Ta2NbW3Al2 (C2)

Ta2NbW3Al2 was derived from Ta3W3Al2 (R32; itself made from Nb3Mo3Al2 by substitution) by replacing 33.3% of the Ta by Nb in an ordered pattern.

Method
The geometry is from r2SCAN (VASP, 450 eV cutoff) under symmetry constraints. Values from the machine-learned potential PET-OMAD-S follow a separate relaxation.

Computing times, on virtual CPUs of a shared Intel Xeon server
Method | k-points | One run
r2SCAN (VASP) | 7×7×7 | not given
r2SCAN (GPAW) | 7×7×7 | 5.2 min on 8 CPUs
SCAN (VASP) | 7×7×7 | not given
PET-OMAD-S | n/a | under 1 s on 1 CPU
One run is the wall time to compute the 8-atom cell from scratch, at fixed geometry with those k-points, plus any analysis of its bands, orbitals and charges, which differs between methods.

The density of states is a broadened average over interpolated bands, and can be 20% or more from the value at the Fermi level itself.

Structure
The crystal is monoclinic (C2). Its primitive cell in extended XYZ format, in Å:
8
Lattice="3.6032 2.0784 2.9239 -3.6032 2.0784 2.9239 0 -4.1347 2.9084" pbc="T T T"
Al 0.001 0.02 6.577
Al 0.001 0.002 2.179
Nb -1.821 0.011 4.378
Ta 0.918 1.593 4.381
Ta 0.918 -1.57 4.375
W -1.804 2.078 2.924
W 2.694 0.519 2.921
W 2.694 -0.497 5.836

Properties
Formation energy (eV/atom): r2SCAN gives −0.142, PET-OMAD-S gives −0.100
Volume per atom (Å³): r2SCAN gives 16.34, PET-OMAD-S gives 16.07
Bulk modulus (GPa): PET-OMAD-S gives 201
Density of states within 0.4 eV of E_F (states/eV per atom): r2SCAN gives 0.86

It has no band gap in r2SCAN, and the states at the Fermi level are mainly W d and Ta d.

Stability
At 0 K, PET-OMAD-S finds no imaginary vibration in a supercell of 64 atoms.